Relaxed structures: ZnS

Films of ZnS with (10-10) faces were cut to different thicknesses. Each has the bulk's composition, and bare surfaces. The in-plane lattice was held at the bulk's, and all atoms relaxed.

The (10-10) surface of ZnS (P63mc), 4.4 Å film, relaxed in r2SCAN (VASP):
16
Lattice="3.8088 0 0 0 18.6801 0 0 0 16.2796" pbc="T T F"
S 1.904 16.61 6.202
S 1.904 6.663 6.595
S 0 13.426 6.796
Zn 1.904 18.633 6.971
Zn 1.904 8.659 7.127
Zn 0 15.737 7.365
Zn 1.904 12.58 7.49
S 0 1.091 7.771
S 1.904 10.431 8.508
Zn 0 3.24 8.79
Zn 1.904 6.396 8.915
Zn 0 17.999 9.152
Zn 0 9.293 9.308
S 1.904 4.085 9.483
S 0 16.003 9.685
S 0 7.27 10.078

The (10-10) surface of ZnS (P63mc), 4.4 Å film, relaxed in LDA (CP2K):
16
Lattice="3.7515 0 0 0 18.419 0 0 0 16.2796" pbc="T T F"
S 1.876 16.3 6.192
S 1.876 6.643 6.615
S 0 13.221 6.897
Zn 1.876 18.334 6.897
Zn 1.876 8.594 7.272
Zn 0 15.512 7.387
S 0 1.101 7.588
Zn 1.876 12.387 7.626
Zn 0 3.178 8.654
S 1.876 10.31 8.691
Zn 1.876 6.303 8.893
Zn 0 17.804 9.008
S 1.876 4.012 9.383
Zn 0 9.124 9.383
S 0 15.852 9.664
S 0 7.091 10.088

The (10-10) surface of ZnS (P63mc), 7.7 Å film, relaxed in r2SCAN (VASP):
28
Lattice="3.8088 0 0 0 18.6801 0 0 0 19.5592" pbc="T T F"
S 1.904 16.333 6.227
S 1.904 6.937 6.418
Zn 1.904 18.389 6.892
Zn 1.904 8.847 7.237
S 0 13.239 7.328
Zn 0 15.541 7.316
S 0 0.896 7.421
Zn 0 3.043 8.145
Zn 1.904 12.759 8.412
Zn 1.904 6.41 8.627
S 1.904 4.017 8.788
S 1.904 10.309 8.861
S 0 16.383 9.631
Zn 0 18.671 9.672
S 0 7.043 9.928
Zn 0 9.331 9.887
S 1.904 0.969 10.699
S 1.904 13.357 10.772
Zn 1.904 15.75 10.932
Zn 1.904 3.419 11.147
Zn 0 12.383 11.414
S 0 10.236 12.138
S 0 3.899 12.231
Zn 0 6.201 12.243
Zn 1.904 18.187 12.322
Zn 1.904 9.048 12.667
S 1.904 16.277 13.141
S 1.904 6.993 13.332

The (10-10) surface of ZnS (P63mc), 7.7 Å film, relaxed in LDA (CP2K):
28
Lattice="3.7515 0 0 0 18.419 0 0 0 19.5592" pbc="T T F"
S 1.876 16.09 6.288
S 1.876 6.811 6.448
Zn 1.876 18.127 6.954
Zn 1.876 8.708 7.274
S 0 13.059 7.334
Zn 0 15.333 7.389
S 0 0.881 7.472
Zn 0 3 8.185
Zn 1.876 12.574 8.421
Zn 1.876 6.328 8.643
S 1.876 3.977 8.83
S 1.876 10.182 8.865
S 0 16.155 9.641
Zn 0 0.007 9.685
S 0 6.946 9.918
Zn 0 9.216 9.874
S 1.876 0.972 10.694
S 1.876 13.186 10.729
Zn 1.876 15.538 10.916
Zn 1.876 3.364 11.138
Zn 0 12.21 11.374
S 0 10.091 12.087
S 0 3.85 12.225
Zn 0 6.124 12.17
Zn 1.876 17.917 12.285
Zn 1.876 8.918 12.605
S 1.876 16.02 13.112
S 1.876 6.881 13.271

The (10-10) surface of ZnS (P63mc), 10.9 Å film, relaxed in r2SCAN (VASP):
40
Lattice="3.8088 0 0 0 18.6801 0 0 0 22.8388" pbc="T T F"
S 1.904 16.315 6.216
S 1.904 6.927 6.348
Zn 1.904 18.355 6.926
Zn 1.904 8.843 7.172
S 0 13.205 7.338
Zn 0 15.481 7.26
S 0 0.834 7.487
Zn 0 2.989 8.119
Zn 1.904 6.391 8.54
Zn 1.904 12.745 8.453
S 1.904 3.991 8.747
S 1.904 10.288 8.8
S 0 16.357 9.627
S 0 7.047 9.823
Zn 0 18.634 9.789
Zn 0 9.371 9.858
S 1.904 0.86 10.792
S 1.904 13.308 10.78
Zn 1.904 15.659 10.793
Zn 1.904 3.208 11.027
Zn 0 12.548 11.812
Zn 0 6.319 12.046
S 0 10.2 12.046
S 0 3.968 12.058
Zn 1.904 0.031 12.981
Zn 1.904 9.293 13.05
S 1.904 16.387 13.016
S 1.904 7.017 13.212
S 0 0.948 14.039
S 0 13.331 14.092
Zn 0 15.732 14.299
Zn 0 3.405 14.386
Zn 1.904 12.329 14.72
S 1.904 10.175 15.351
S 1.904 3.865 15.501
Zn 1.904 6.141 15.579
Zn 0 18.184 15.667
Zn 0 9.015 15.913
S 0 16.267 16.491
S 0 6.975 16.623

The (10-10) surface of ZnS (P63mc), 10.9 Å film, relaxed in LDA (CP2K):
40
Lattice="3.7515 0 0 0 18.419 0 0 0 22.8388" pbc="T T F"
S 1.876 16.064 6.311
S 1.876 6.809 6.412
Zn 1.876 18.088 7.007
Zn 1.876 8.709 7.245
S 0 13.018 7.386
Zn 0 15.272 7.381
S 0 0.82 7.557
Zn 0 2.954 8.166
Zn 1.876 12.547 8.499
Zn 1.876 6.313 8.593
S 1.876 3.956 8.795
S 1.876 10.156 8.85
S 0 16.13 9.658
S 0 6.951 9.85
Zn 0 18.387 9.807
Zn 0 9.247 9.886
S 1.876 0.854 10.802
S 1.876 13.123 10.782
Zn 1.876 15.437 10.802
Zn 1.876 3.165 11.026
Zn 0 12.374 11.813
Zn 0 6.227 12.037
S 0 10.063 12.037
S 0 3.914 12.057
Zn 1.876 0.037 12.953
Zn 1.876 9.178 13.032
S 1.876 16.16 12.989
S 1.876 6.92 13.181
S 0 0.947 13.989
S 0 13.165 14.044
Zn 0 15.523 14.246
Zn 0 3.338 14.34
Zn 1.876 12.164 14.673
S 1.876 10.03 15.282
S 1.876 3.809 15.453
Zn 1.876 6.063 15.457
Zn 0 17.919 15.594
Zn 0 8.879 15.831
S 0 16.018 16.427
S 0 6.854 16.527
